Monoclinic In3GaAl4Sb7As from first principles

This crystal was built from In3GaAl4Sb8 (Pm; itself made from InSb by substitution) by replacing 12.5% of the Sb by As in an ordered pattern.

The geometry is from HSE06 (VASP, 450 eV cutoff) under symmetry constraints. Single-point runs followed with G0W0@r2SCAN (VASP).

Computing times, on virtual CPUs of a shared Intel Xeon server
Method | k-points | One run
HSE06 (VASP) | 2×4×2 | not given
r2SCAN (VASP) | 3×5×2 | not given
rSCAN (GPAW) | 3×5×2 | 21 min on 8 CPUs
r2SCAN50 (VASP) | 2×3×1 | not given
G0W0@r2SCAN (VASP) | 2×4×1 | not given
evGW0@r2SCAN (VASP) | 2×3×1 | not given
One run is the wall time to compute the 16-atom cell from scratch, at fixed geometry with those k-points, plus any analysis of its bands, orbitals and charges, which differs between methods. Semilocal runs correct the energies, forces and stresses of HSE06 (VASP) for a coarse k-mesh, and a single run's time leaves them out.

The G0W0@r2SCAN gap is rough, as its basis and k-mesh aren't fully converged. Spin-orbit coupling is left out of the properties listed below, though the crystal holds Sb. The HSE06 k-mesh is coarse, which can put its gap about 0.05 eV off.

The crystal is monoclinic (Pm). Its primitive cell in POSCAR format:
In3GaAl4Sb7As
1.0
7.6575 0 0.0027
0 4.4194 0
-2.5474 0 14.4047
Al Ga In As Sb
4 1 3 1 7
Direct
0.0006 0 0.0105
0.247 0 0.7536
0.4994 0.5 0.0003
0.9995 0.5 0.4992
0.7627 0 0.2435
0.5025 0 0.4969
0.2332 0.5 0.2399
0.7562 0.5 0.7559
0.0492 0 0.1816
0.826 0 0.4311
0.5523 0 0.6916
0.3085 0 0.9416
0.5732 0.5 0.1854
0.2981 0.5 0.4335
0.0729 0.5 0.6856
0.8188 0.5 0.9499

Property | Method and value
Band gap (eV) | HSE06 gives 0.68, G0W0@r2SCAN gives 0.77
Formation energy (eV/atom) | HSE06 gives −0.269
Volume per atom (Å³) | HSE06 gives 30.47

In HSE06 the gap is direct; the valence edge is mainly Sb p. The self-consistent evGW0@r2SCAN in the program VASP gives a band gap of 0.82 eV. r2SCAN50 typically makes a semiconductor's gap 2.2 eV too wide. The hybrid r2SCAN50 in the program VASP disagrees on the band gap, giving 2.78 eV. Local-orbital LDA in the program GPAW disagrees on the band gap, giving 0.00 eV.

At 0 K, the machine-learned potential MACE-MPA-0 finds no imaginary vibration in a supercell of 32 atoms. Its HSE06 energy of mixing from In3GaAl4Sb8 and In3GaAl4As8 in the Pm structure is +5 meV/atom.